Li2Y2SiS6 (Cc)

Li2Y2SiS6 was modelled from Li2In2SiS6 (Cc) by replacing In by Ga, then replacing Ga by Y.

Method
Structure relaxed by HSE06 in our DFT code. Relaxed separately: r2SCAN (our DFT code), r2SCAN+SOC (our DFT code) and the machine-learned potential SevenNet-0.

Computing times, on virtual CPUs of a shared AMD EPYC server
Method | k-points | One run
HSE06 (our DFT code) | 4×4×2 | 92 s on 4 CPUs
r2SCAN (our DFT code) | 4×4×2 | 92 s on 1 CPU
r2SCAN+SOC (our DFT code) | 4×4×2 | 68 s on 4 CPUs
r2SCANh (VASP) | 2×2×1 | not given
SevenNet-0 | n/a | under 1 s on 1 CPU
One run is the wall time to compute the 22-atom cell from scratch, at fixed geometry with those k-points, plus any analysis of its bands, orbitals and charges, which differs between methods.

The formation energy's elemental references include the S8 molecule.

Structure
Monoclinic, Cc (No. 9), with a = 13.123 Å, b = 6.760 Å, c = 12.141 Å, β = 115.4°
Li 4a (0.0073, 0.125, 0.9969), 4a (0.2813, 0.716, 0.3408)
Si 4a (0.2305, 0.217, 0.2595)
S 4a (0.4711, 0.724, 0.4957), 4a (0.3264, 0.208, 0.4511), 4a (0.3034, 0.442, 0.1940), 4a (0.2561, 0.049, 0.6818), 4a (0.1047, 0.713, 0.3839), 4a (0.0594, 0.254, 0.2259)
Y 4a (0.4413, 0.119, 0.1727), 4a (0.1507, 0.359, 0.4808)

Li has 4 S at 2.39 to 2.71 Å; Si has 4 S at 2.12 to 2.13 Å.

Stability
At 0 K, PBEsol in our DFT code finds no imaginary vibration at the zone centre.

Properties
Property | HSE06 | r2SCAN | r2SCAN+SOC | SevenNet-0
Band gap (eV) | 3.44 | 2.78 | 2.78 | n/a
Formation energy (eV/atom) | −1.620 | −1.691 | −1.691 | −1.464
Volume per atom (Å³) | 22.11 | 22.13 | 22.13 | 22.45
Bulk modulus (GPa) | n/a | n/a | n/a | 32
Harmonic-mean electron mass (m_e) | 1.083 | 1.114 | 1.116 | n/a
Shear modulus (GPa) | n/a | n/a | n/a | 12

In HSE06 the gap is direct.